Relaxed structures: MgGeSn2O6

In MgGeSn2O6, one Sn atom in 8 (site 1 of 2) was replaced by In or Bi. All runs used one cell of 40 atoms, in which the atoms and the lattice relaxed.

MgGeSn2O6 (R3), relaxed in r2SCAN (VASP):
{"group": "R3", "cell": {"a": 5.392, "c": 14.6}, "sites": [["Ge", "3a", 0, 0, 0.3716], ["Mg", "3a", 0, 0, 0.6423], ["O", "9b", 0.0046, 0.6861, 0.2417], ["O", "9b", 0.0243, 0.3963, 0.4184], ["Sn", "3a", 0, 0, 0.1556], ["Sn", "3a", 0, 0, 0.8501]]}

MgGeSn2O6 (R3), relaxed in PBEsol (VASP):
{"group": "R3", "cell": {"a": 5.401, "c": 14.544}, "sites": [["Ge", "3a", 0, 0, 0.3681], ["Mg", "3a", 0, 0, 0.6426], ["O", "9b", 0.0026, 0.689, 0.2436], ["O", "9b", 0.026, 0.3973, 0.418], ["Sn", "3a", 0, 0, 0.1539], ["Sn", "3a", 0, 0, 0.8508]]}

In substituting for Sn (site 1 of 2) in MgGeSn2O6 (R3), 1 in 8, spin-polarized, relaxed in r2SCAN (VASP):
{"group": "R3", "cell": {"a": 10.805, "c": 14.417}, "sites": [["Ge", "3a", 0, 0, 0.3729], ["Ge", "9b", 0.0052, 0.5183, 0.3649], ["In", "3a", 0, 0, 0.8559], ["Mg", "3a", 0, 0, 0.6441], ["Mg", "9b", 0.16, 0.3351, 0.9759], ["O", "9b", 0.0034, 0.1568, 0.2427], ["O", "9b", 0.0103, 0.1727, 0.5761], ["O", "9b", 0.0172, 0.6821, 0.5832], ["O", "9b", 0.0235, 0.8431, 0.0855], ["O", "9b", 0.0404, 0.3538, 0.0843], ["O", "9b", 0.1431, 0.676, 0.086], ["O", "9b", 0.1571, 0.4808, 0.5753], ["O", "9b", 0.1609, 0.1443, 0.746], ["Sn", "3a", 0, 0, 0.1535], ["Sn", "9b", 0.1611, 0.3346, 0.4857], ["Sn", "9b", 0.1651, 0.8288, 0.1857]]}

In substituting for Sn (site 1 of 2) in MgGeSn2O6 (R3), 1 in 8, spin-polarized, relaxed in PBEsol (VASP):
{"group": "R3", "cell": {"a": 10.793, "c": 14.409}, "sites": [["Ge", "3a", 0, 0, 0.3684], ["Ge", "9b", 0.0005, 0.5018, 0.3633], ["In", "3a", 0, 0, 0.8582], ["Mg", "3a", 0, 0, 0.6467], ["Mg", "9b", 0.1653, 0.3345, 0.9754], ["O", "9b", 0.0005, 0.1553, 0.2432], ["O", "9b", 0.013, 0.1769, 0.5774], ["O", "9b", 0.0131, 0.6788, 0.5795], ["O", "9b", 0.0269, 0.8468, 0.0838], ["O", "9b", 0.0312, 0.3496, 0.0836], ["O", "9b", 0.1484, 0.6803, 0.0848], ["O", "9b", 0.1558, 0.1422, 0.7486], ["O", "9b", 0.1604, 0.4767, 0.5818], ["Sn", "3a", 0, 0, 0.1521], ["Sn", "9b", 0.167, 0.8321, 0.1854], ["Sn", "9b", 0.1674, 0.3357, 0.4846]]}

Bi substituting for Sn (site 1 of 2) in MgGeSn2O6 (R3), 1 in 8, spin-polarized, relaxed in r2SCAN (VASP):
{"group": "R3", "cell": {"a": 10.941, "c": 14.438}, "sites": [["Bi", "3a", 0, 0, 0.8577], ["Ge", "3a", 0, 0, 0.3833], ["Ge", "9b", 0.157, 0.3501, 0.7027], ["Mg", "3a", 0, 0, 0.6444], ["Mg", "9b", 0.172, 0.8259, 0.9729], ["O", "9b", 0.0066, 0.8429, 0.0837], ["O", "9b", 0.0124, 0.16, 0.245], ["O", "9b", 0.02, 0.6729, 0.5698], ["O", "9b", 0.0383, 0.3368, 0.0863], ["O", "9b", 0.1356, 0.4437, 0.5968], ["O", "9b", 0.1388, 0.6754, 0.079], ["O", "9b", 0.1584, 0.0022, 0.5616], ["O", "9b", 0.1636, 0.095, 0.7508], ["Sn", "3a", 0, 0, 0.1588], ["Sn", "9b", 0.0011, 0.5136, 0.8497], ["Sn", "9b", 0.0082, 0.4944, 0.1537]]}

Bi substituting for Sn (site 1 of 2) in MgGeSn2O6 (R3), 1 in 8, spin-polarized, relaxed in PBEsol (VASP):
{"group": "R3", "cell": {"a": 10.926, "c": 14.389}, "sites": [["Bi", "3a", 0, 0, 0.8617], ["Ge", "3a", 0, 0, 0.372], ["Ge", "9b", 0.1568, 0.3433, 0.6991], ["Mg", "3a", 0, 0, 0.6461], ["Mg", "9b", 0.1696, 0.8267, 0.9742], ["O", "9b", 0.0018, 0.1625, 0.568], ["O", "9b", 0.0091, 0.1568, 0.2445], ["O", "9b", 0.0129, 0.843, 0.0818], ["O", "9b", 0.0187, 0.6767, 0.5735], ["O", "9b", 0.0372, 0.3408, 0.0852], ["O", "9b", 0.1384, 0.4471, 0.5949], ["O", "9b", 0.1433, 0.6777, 0.08], ["O", "9b", 0.162, 0.1078, 0.7513], ["Sn", "3a", 0, 0, 0.1535], ["Sn", "9b", 0.0004, 0.5098, 0.851], ["Sn", "9b", 0.0077, 0.4962, 0.1521]]}
